Relaxed structures: BiTeF

Superlattices of BiTeF and LaTeF were built with (0001) interfaces. Each has n planes of Bi and then n of La, and n was varied. Indices refer to the conventional cell of the ordered crystal (P63mc). Each stands free: its atoms and lattice relaxed, so the two kinds of layer share one in-plane lattice. The two pure crystals are given unstrained, in the same structure.

BiTeF (P63mc), relaxed in r2SCAN (our DFT code):
{"group": "P6_3mc", "cell": {"a": 4.172, "c": 11.123}, "sites": [["Bi", "2b", "1/3", "2/3", 0.8894], ["F", "2a", 0, 0, 0.464], ["Te", "2b", "1/3", "2/3", 0.2285]]}

BiTeF (P63mc), relaxed in PBEsol (our DFT code):
{"group": "P6_3mc", "cell": {"a": 4.129, "c": 10.892}, "sites": [["Bi", "2b", "1/3", "2/3", 0.8896], ["F", "2a", 0, 0, 0.468], ["Te", "2b", "1/3", "2/3", 0.2243]]}

BiTeF (P63mc), relaxed in rSCAN (VASP):
{"group": "P6_3mc", "cell": {"a": 4.177, "c": 11.04}, "sites": [["Bi", "2b", "1/3", "2/3", 0.8899], ["F", "2a", 0, 0, 0.4643], ["Te", "2b", "1/3", "2/3", 0.2277]]}

LaBiTe2F2 (P3m1), 1 + 1 superlattice, relaxed in PBEsol (our DFT code):
{"group": "P3m1", "cell": {"a": 4.231, "c": 10.304}, "sites": [["Bi", "1c", "2/3", "1/3", 0.4023], ["F", "1a", 0, 0, 0.4586], ["F", "1a", 0, 0, 0.9597], ["La", "1b", "1/3", "2/3", 0.9019], ["Te", "1b", "1/3", "2/3", 0.2277], ["Te", "1c", "2/3", "1/3", 0.7136]]}

LaBiTe2F2 (P3m1), 1 + 1 superlattice, relaxed in rSCAN (VASP):
{"group": "P3m1", "cell": {"a": 4.287, "c": 10.357}, "sites": [["Bi", "1c", "2/3", "1/3", 0.4022], ["F", "1a", 0, 0, 0.4555], ["F", "1a", 0, 0, 0.9593], ["La", "1b", "1/3", "2/3", 0.9024], ["Te", "1b", "1/3", "2/3", 0.2294], ["Te", "1c", "2/3", "1/3", 0.7149]]}

LaBiTe2F2 (P3m1), 2 + 2 superlattice, relaxed in r2SCAN (our DFT code):
{"group": "P3m1", "cell": {"a": 4.297, "c": 20.694}, "sites": [["Bi", "1b", "1/3", "2/3", 0.954], ["Bi", "1c", "2/3", "1/3", 0.1977], ["F", "1a", 0, 0, 0.2239], ["F", "1a", 0, 0, 0.4757], ["F", "1a", 0, 0, 0.7332], ["F", "1a", 0, 0, 0.9823], ["La", "1b", "1/3", "2/3", 0.4479], ["La", "1c", "2/3", "1/3", 0.7047], ["Te", "1b", "1/3", "2/3", 0.1116], ["Te", "1b", "1/3", "2/3", 0.6107], ["Te", "1c", "2/3", "1/3", 0.3539], ["Te", "1c", "2/3", "1/3", 0.8682]]}

LaBiTe2F2 (P3m1), 2 + 2 superlattice, relaxed in PBEsol (our DFT code):
{"group": "P3m1", "cell": {"a": 4.237, "c": 20.571}, "sites": [["Bi", "1b", "1/3", "2/3", 0.9538], ["Bi", "1c", "2/3", "1/3", 0.1981], ["F", "1a", 0, 0, 0.2257], ["F", "1a", 0, 0, 0.476], ["F", "1a", 0, 0, 0.733], ["F", "1a", 0, 0, 0.9838], ["La", "1b", "1/3", "2/3", 0.448], ["La", "1c", "2/3", "1/3", 0.7043], ["Te", "1b", "1/3", "2/3", 0.1108], ["Te", "1b", "1/3", "2/3", 0.6099], ["Te", "1c", "2/3", "1/3", 0.3535], ["Te", "1c", "2/3", "1/3", 0.8669]]}

LaTeF (P63mc), relaxed in PBEsol (our DFT code):
{"group": "P6_3mc", "cell": {"a": 4.259, "c": 10.355}, "sites": [["F", "2a", 0, 0, 0.4541], ["La", "2b", "1/3", "2/3", 0.9098], ["Te", "2b", "1/3", "2/3", 0.218]]}

LaTeF (P63mc), relaxed in rSCAN (VASP):
{"group": "P6_3mc", "cell": {"a": 4.321, "c": 10.414}, "sites": [["F", "2a", 0, 0, 0.453], ["La", "2b", "1/3", "2/3", 0.91], ["Te", "2b", "1/3", "2/3", 0.2189]]}
